Relaxed structures: VCo3B2

In VCo3B2, every V atom was replaced by Y, Zr or Hf. Each began in the structure of VCo3B2, and the atoms and the lattice relaxed within its symmetry.

VCo3B2 (P6/mmm), unstable to distortion according to a learned potential, relaxed in OFR2 (VASP):
{"group": "P6/mmm", "cell": {"a": 4.719, "c": 2.888}, "sites": [["B", "2c", "1/3", "2/3", 0], ["Co", "3g", 0, 0.5, 0.5], ["V", "1a", 0, 0, 0]]}

VCo3B2 (P6/mmm), unstable to distortion according to a learned potential, relaxed in r2SCAN+rVV10 (our DFT code):
{"group": "P6/mmm", "cell": {"a": 4.724, "c": 2.872}, "sites": [["B", "2c", "1/3", "2/3", 0], ["Co", "3g", 0, 0.5, 0.5], ["V", "1a", 0, 0, 0]]}

VCo3B2 (P6/mmm), unstable to distortion according to a learned potential, relaxed in optB88-vdW (CP2K):
{"group": "P6/mmm", "cell": {"a": 4.778, "c": 2.884}, "sites": [["B", "2c", "1/3", "2/3", 0], ["Co", "3g", 0, 0.5, 0.5], ["V", "1a", 0, 0, 0]]}

YCo3B2 (P6/mmm), relaxed in r2SCAN (our DFT code):
{"group": "P6/mmm", "cell": {"a": 5.0, "c": 2.956}, "sites": [["B", "2c", "1/3", "2/3", 0], ["Co", "3g", 0, 0.5, 0.5], ["Y", "1a", 0, 0, 0]]}

YCo3B2 (P6/mmm), relaxed in PBEsol (our DFT code):
{"group": "P6/mmm", "cell": {"a": 4.942, "c": 2.987}, "sites": [["B", "2c", "1/3", "2/3", 0], ["Co", "3g", 0, 0.5, 0.5], ["Y", "1a", 0, 0, 0]]}

YCo3B2 (P6/mmm), relaxed in OFR2 (VASP):
{"group": "P6/mmm", "cell": {"a": 4.955, "c": 2.99}, "sites": [["B", "2c", "1/3", "2/3", 0], ["Co", "3g", 0, 0.5, 0.5], ["Y", "1a", 0, 0, 0]]}

YCo3B2 (P6/mmm), relaxed in r2SCAN+rVV10 (our DFT code):
{"group": "P6/mmm", "cell": {"a": 4.987, "c": 2.951}, "sites": [["B", "2c", "1/3", "2/3", 0], ["Co", "3g", 0, 0.5, 0.5], ["Y", "1a", 0, 0, 0]]}

YCo3B2 (P6/mmm), relaxed in HSE06 (our DFT code):
{"group": "P6/mmm", "cell": {"a": 5.074, "c": 2.828}, "sites": [["B", "2c", "1/3", "2/3", 0], ["Co", "3g", 0, 0.5, 0.5], ["Y", "1a", 0, 0, 0]]}

ZrCo3B2 (P6/mmm), relaxed in r2SCAN (our DFT code):
{"group": "P6/mmm", "cell": {"a": 4.835, "c": 3.007}, "sites": [["B", "2c", "1/3", "2/3", 0], ["Co", "3g", 0, 0.5, 0.5], ["Zr", "1a", 0, 0, 0]]}

ZrCo3B2 (P6/mmm), relaxed in OFR2 (VASP):
{"group": "P6/mmm", "cell": {"a": 4.813, "c": 3.015}, "sites": [["B", "2c", "1/3", "2/3", 0], ["Co", "3g", 0, 0.5, 0.5], ["Zr", "1a", 0, 0, 0]]}

ZrCo3B2 (P6/mmm), relaxed in r2SCAN+rVV10 (our DFT code):
{"group": "P6/mmm", "cell": {"a": 4.823, "c": 3.003}, "sites": [["B", "2c", "1/3", "2/3", 0], ["Co", "3g", 0, 0.5, 0.5], ["Zr", "1a", 0, 0, 0]]}

ZrCo3B2 (P6/mmm), relaxed in HSE06 (our DFT code):
{"group": "P6/mmm", "cell": {"a": 4.844, "c": 2.95}, "sites": [["B", "2c", "1/3", "2/3", 0], ["Co", "3g", 0, 0.5, 0.5], ["Zr", "1a", 0, 0, 0]]}

HfCo3B2 (P6/mmm), unstable to distortion according to a learned potential, relaxed in r2SCAN (our DFT code):
{"group": "P6/mmm", "cell": {"a": 4.793, "c": 3.024}, "sites": [["B", "2c", "1/3", "2/3", 0], ["Co", "3g", 0, 0.5, 0.5], ["Hf", "1a", 0, 0, 0]]}

HfCo3B2 (P6/mmm), unstable to distortion according to a learned potential, relaxed in PBEsol (our DFT code):
{"group": "P6/mmm", "cell": {"a": 4.766, "c": 3.031}, "sites": [["B", "2c", "1/3", "2/3", 0], ["Co", "3g", 0, 0.5, 0.5], ["Hf", "1a", 0, 0, 0]]}

HfCo3B2 (P6/mmm), unstable to distortion according to a learned potential, relaxed in OFR2 (VASP):
{"group": "P6/mmm", "cell": {"a": 4.767, "c": 3.032}, "sites": [["B", "2c", "1/3", "2/3", 0], ["Co", "3g", 0, 0.5, 0.5], ["Hf", "1a", 0, 0, 0]]}

HfCo3B2 (P6/mmm), unstable to distortion according to a learned potential, relaxed in r2SCAN+rVV10 (our DFT code):
{"group": "P6/mmm", "cell": {"a": 4.78, "c": 3.02}, "sites": [["B", "2c", "1/3", "2/3", 0], ["Co", "3g", 0, 0.5, 0.5], ["Hf", "1a", 0, 0, 0]]}

HfCo3B2 (P6/mmm), unstable to distortion according to a learned potential, relaxed in HSE06 (our DFT code):
{"group": "P6/mmm", "cell": {"a": 4.806, "c": 2.978}, "sites": [["B", "2c", "1/3", "2/3", 0], ["Co", "3g", 0, 0.5, 0.5], ["Hf", "1a", 0, 0, 0]]}

HfCo3B2 (P6/mmm), unstable to distortion according to a learned potential, relaxed in optB88-vdW (CP2K):
{"group": "P6/mmm", "cell": {"a": 4.821, "c": 3.028}, "sites": [["B", "2c", "1/3", "2/3", 0], ["Co", "3g", 0, 0.5, 0.5], ["Hf", "1a", 0, 0, 0]]}

HfCo3B2 (P6/mmm), held on the lattice of VCo3B2, spin-polarized, relaxed in r2SCAN (our DFT code):
{"group": "P6/mmm", "cell": {"a": 4.736, "c": 2.875}, "sites": [["B", "2c", "1/3", "2/3", 0], ["Co", "3g", 0, 0.5, 0.5], ["Hf", "1a", 0, 0, 0]]}

HfCo3B2 (P6/mmm), held on the lattice of VCo3B2, spin-polarized, relaxed in PBEsol (our DFT code):
{"group": "P6/mmm", "cell": {"a": 4.713, "c": 2.884}, "sites": [["B", "2c", "1/3", "2/3", 0], ["Co", "3g", 0, 0.5, 0.5], ["Hf", "1a", 0, 0, 0]]}

HfCo3B2 (P6/mmm), held on the lattice of VCo3B2, spin-polarized, relaxed in OFR2 (VASP):
{"group": "P6/mmm", "cell": {"a": 4.719, "c": 2.888}, "sites": [["B", "2c", "1/3", "2/3", 0], ["Co", "3g", 0, 0.5, 0.5], ["Hf", "1a", 0, 0, 0]]}

HfCo3B2 (P6/mmm), held on the lattice of VCo3B2, spin-polarized, relaxed in r2SCAN+rVV10 (our DFT code):
{"group": "P6/mmm", "cell": {"a": 4.724, "c": 2.872}, "sites": [["B", "2c", "1/3", "2/3", 0], ["Co", "3g", 0, 0.5, 0.5], ["Hf", "1a", 0, 0, 0]]}

HfCo3B2 (P6/mmm), held on the lattice of VCo3B2, spin-polarized, relaxed in HSE06 (our DFT code) (doubtful):
{"group": "P6/mmm", "cell": {"a": 4.763, "c": 2.795}, "sites": [["B", "2c", "1/3", "2/3", 0], ["Co", "3g", 0, 0.5, 0.5], ["Hf", "1a", 0, 0, 0]]}
